Relaxed structures: PdSe

In PdSe, one Pd atom in 16 (site 2 of 3) was replaced by Sb, Au or Bi. All runs used one cell of 32 atoms, in which the atoms and the lattice relaxed.

PdSe (P42/m), relaxed in r2SCAN+SOC:
{"group": "P4_2/m", "cell": {"a": 6.79, "c": 6.961}, "sites": [["Pd", "2c", 0, 0.5, 0], ["Pd", "2e", 0, 0, 0.25], ["Pd", "4j", 0.2601, 0.5315, 0.5], ["Se", "8k", 0.1935, 0.3077, 0.229]]}

Sb substituting for Pd (site 2 of 3) in PdSe (P42/m), 1 in 16, relaxed in PBEsol:
32
Lattice="-6.7438 6.7127 0 -6.7942 -6.7629 0 6.769 0.0251 6.9644" pbc="T T T"
Pd -3.172 -1.824 0.029
Pd -3.564 1.761 0.011
Pd -6.765 3.351 0.038
Se -5.493 -4.66 1.543
Se -8.087 -2.107 1.569
Se -1.33 -2.057 1.615
Se -5.426 2.012 1.582
Pd -6.73 -0.059 1.693
Pd 0.005 -0.011 1.698
Se -8.72 1.344 1.782
Se -4.724 5.243 1.772
Se -4.666 -1.344 1.904
Se -2.06 1.306 1.898
Pd -1.717 -3.59 3.475
Pd -5.062 -3.174 3.475
Pd -3.36 -0.017 3.475
Sb 2.933 0.446 3.475
Pd -1.729 3.165 3.475
Pd -4.959 3.489 3.475
Se -4.666 -1.344 5.046
Se -2.06 1.306 5.052
Se -1.976 -5.369 5.168
Se 2.02 -1.47 5.178
Se -1.33 -2.057 5.335
Pd -6.73 -0.059 5.257
Pd 0.005 -0.011 5.252
Se -5.426 2.012 5.368
Se 1.301 2.103 5.407
Se -1.292 4.656 5.381
Pd -0.021 -3.362 6.911
Pd -3.172 -1.824 6.921
Pd -3.564 1.761 6.938

Au substituting for Pd (site 2 of 3) in PdSe (P42/m), 1 in 16, relaxed in PBEsol:
{"group": "C2/m", "cell": {"a": 13.463, "b": 13.835, "c": 9.511, "beta": 134.94}, "sites": [["Au", "2a", 0, 0, 0], ["Pd", "2b", 0, 0.5, 0], ["Pd", "4h", 0, 0.2512, 0.5], ["Pd", "4i", 0.1433, 0.5, 0.5265], ["Pd", "4i", 0.1446, 0, 0.5288], ["Pd", "8j", 0.1171, 0.2502, 0.2633], ["Pd", "8j", 0.2496, 0.1264, 0.9986], ["Se", "8j", 0.0003, 0.3644, 0.3049], ["Se", "8j", 0.0009, 0.1362, 0.3076], ["Se", "8j", 0.1942, 0.3861, 0.1956], ["Se", "8j", 0.1998, 0.1166, 0.2013]]}

Bi substituting for Pd (site 2 of 3) in PdSe (P42/m), 1 in 16, relaxed in PBEsol:
32
Lattice="-6.7375 6.668 0 -6.8687 -6.799 0 6.8031 0.0655 6.9707" pbc="T T T"
Pd -3.236 -1.806 0.026
Pd -3.615 1.769 0.041
Pd -6.759 3.284 0.038
Se -8.125 -2.171 1.542
Se -5.531 -4.732 1.581
Se -1.363 -2.03 1.582
Se -5.461 1.977 1.62
Pd -6.809 -0.059 1.694
Pd -0.057 0.036 1.689
Se -8.792 1.451 1.74
Se -4.833 5.259 1.75
Se -4.737 -1.367 1.914
Se -2.124 1.312 1.919
Pd -1.84 -3.487 3.483
Pd -5.082 -3.233 3.483
Bi -9.758 -0.525 3.483
Pd -3.435 -0.028 3.483
Pd -1.715 3.152 3.483
Pd -5.077 3.505 3.483
Se -2.124 1.312 5.047
Se -4.737 -1.367 5.052
Se -2.054 -5.217 5.226
Se 1.904 -1.409 5.216
Pd -6.809 -0.059 5.271
Pd -0.057 0.036 5.277
Se -5.461 1.977 5.346
Se -1.363 -2.03 5.384
Se 1.338 2.067 5.385
Se -1.257 4.628 5.424
Pd -0.021 -3.385 6.927
Pd -3.236 -1.806 6.94
Pd -3.615 1.769 6.925

Bi substituting for Pd (site 2 of 3) in PdSe (P42/m), 1 in 16, relaxed in r2SCAN+SOC:
32
Lattice="-6.8168 6.7459 0 -6.9531 -6.882 0 6.885 0.0681 7.0217" pbc="T T T"
Pd -3.252 -1.819 0.028
Pd -3.679 1.779 0.04
Pd -6.846 3.327 0.031
Se -5.613 -4.783 1.6
Se -8.214 -2.199 1.569
Se -1.369 -2.065 1.6
Se -5.542 2.014 1.628
Pd -6.88 -0.055 1.696
Pd -0.059 0.029 1.702
Se -8.914 1.438 1.754
Se -4.877 5.341 1.763
Se -4.784 -1.371 1.922
Se -2.154 1.313 1.925
Pd -1.837 -3.558 3.508
Pd -5.155 -3.245 3.508
Bi -9.888 -0.53 3.508
Pd -3.473 -0.029 3.508
Pd -1.712 3.152 3.508
Pd -5.16 3.567 3.508
Se -4.784 -1.371 5.095
Se -2.154 1.313 5.092
Se -2.097 -5.308 5.263
Se 1.94 -1.405 5.254
Pd -6.88 -0.055 5.321
Pd -0.059 0.029 5.315
Se -1.369 -2.065 5.417
Se -5.542 2.014 5.389
Se 1.34 2.099 5.417
Se -1.261 4.683 5.447
Pd -0.029 -3.419 6.986
Pd -3.252 -1.819 6.989
Pd -3.679 1.779 6.977
